Relaxed structures: Ag3Cu3Sn2

In Ag3Cu3Sn2, one Sn atom in 8 (next to 4 Ag and 8 Cu) was replaced by Al or Cd. All runs used one cell of 32 atoms, in which the atoms and the lattice relaxed.

Ag3Cu3Sn2 (P4mm), relaxed in r2SCAN (VASP):
{"group": "P4mm", "cell": {"a": 4.114, "c": 7.813}, "sites": [["Ag", "1b", 0.5, 0.5, 0.5193], ["Ag", "2c", 0, 0.5, 0.242], ["Cu", "1a", 0, 0, 0.9658], ["Cu", "2c", 0, 0.5, 0.7605], ["Sn", "1a", 0, 0, 0.5304], ["Sn", "1b", 0.5, 0.5, 0.9796]]}

Ag3Cu3Sn2 (P4mm), relaxed in PBEsol (VASP):
{"group": "P4mm", "cell": {"a": 4.071, "c": 7.753}, "sites": [["Ag", "1a", 0, 0, 0.5181], ["Ag", "2c", 0, 0.5, 0.2421], ["Cu", "1b", 0.5, 0.5, 0.9712], ["Cu", "2c", 0, 0.5, 0.7596], ["Sn", "1a", 0, 0, 0.9803], ["Sn", "1b", 0.5, 0.5, 0.5268]]}

Al substituting for Sn (next to 4 Ag and 8 Cu) in Ag3Cu3Sn2 (P4mm), 1 in 8, relaxed in r2SCAN (VASP):
{"group": "I4mm", "cell": {"a": 8.22, "c": 15.4}, "sites": [["Ag", "2a", 0, 0, 0.2408], ["Ag", "2a", 0, 0, 0.7468], ["Ag", "4b", 0, 0.5, 0.2369], ["Ag", "8d", 0, 0.2458, 0.8861], ["Ag", "8d", 0, 0.2537, 0.377], ["Al", "2a", 0, 0, 0.0084], ["Cu", "8c", 0.2473, 0.2473, 0.0157], ["Cu", "8d", 0, 0.2348, 0.1154], ["Cu", "8d", 0, 0.2422, 0.6201], ["Sn", "2a", 0, 0, 0.5059], ["Sn", "4b", 0, 0.5, 0.0142], ["Sn", "8c", 0.2498, 0.2498, 0.7348]]}

Al substituting for Sn (next to 4 Ag and 8 Cu) in Ag3Cu3Sn2 (P4mm), 1 in 8, relaxed in PBEsol (VASP):
{"group": "I4mm", "cell": {"a": 8.118, "c": 15.366}, "sites": [["Ag", "2a", 0, 0, 0.2419], ["Ag", "2a", 0, 0, 0.7459], ["Ag", "4b", 0, 0.5, 0.2382], ["Ag", "8d", 0, 0.2464, 0.8845], ["Ag", "8d", 0, 0.253, 0.3777], ["Al", "2a", 0, 0, 0.0073], ["Cu", "8c", 0.2471, 0.2471, 0.0132], ["Cu", "8d", 0, 0.2357, 0.1162], ["Cu", "8d", 0, 0.2437, 0.6205], ["Sn", "2a", 0, 0, 0.5064], ["Sn", "4b", 0, 0.5, 0.0135], ["Sn", "8c", 0.2499, 0.2499, 0.7367]]}

Cd substituting for Sn (next to 4 Ag and 8 Cu) in Ag3Cu3Sn2 (P4mm), 1 in 8, relaxed in r2SCAN (VASP):
{"group": "I4mm", "cell": {"a": 8.228, "c": 15.536}, "sites": [["Ag", "2a", 0, 0, 0.2295], ["Ag", "2a", 0, 0, 0.7475], ["Ag", "4b", 0, 0.5, 0.2411], ["Ag", "8d", 0, 0.2487, 0.3753], ["Ag", "8d", 0, 0.2492, 0.8831], ["Cd", "2a", 0, 0, 0.0124], ["Cu", "8c", 0.248, 0.248, 0.5171], ["Cu", "8d", 0, 0.2462, 0.6212], ["Cu", "8d", 0, 0.2562, 0.1188], ["Sn", "2a", 0, 0, 0.5078], ["Sn", "4b", 0, 0.5, 0.0092], ["Sn", "8c", 0.2492, 0.2492, 0.735]]}

Cd substituting for Sn (next to 4 Ag and 8 Cu) in Ag3Cu3Sn2 (P4mm), 1 in 8, relaxed in PBEsol (VASP):
{"group": "I4mm", "cell": {"a": 8.132, "c": 15.45}, "sites": [["Ag", "2a", 0, 0, 0.2334], ["Ag", "2a", 0, 0, 0.7469], ["Ag", "4b", 0, 0.5, 0.2411], ["Ag", "8d", 0, 0.2491, 0.376], ["Ag", "8d", 0, 0.2499, 0.8821], ["Cd", "2a", 0, 0, 0.0104], ["Cu", "8c", 0.2485, 0.2485, 0.5142], ["Cu", "8d", 0, 0.2463, 0.6215], ["Cu", "8d", 0, 0.2533, 0.1193], ["Sn", "2a", 0, 0, 0.5078], ["Sn", "4b", 0, 0.5, 0.0097], ["Sn", "8c", 0.2494, 0.2494, 0.7369]]}
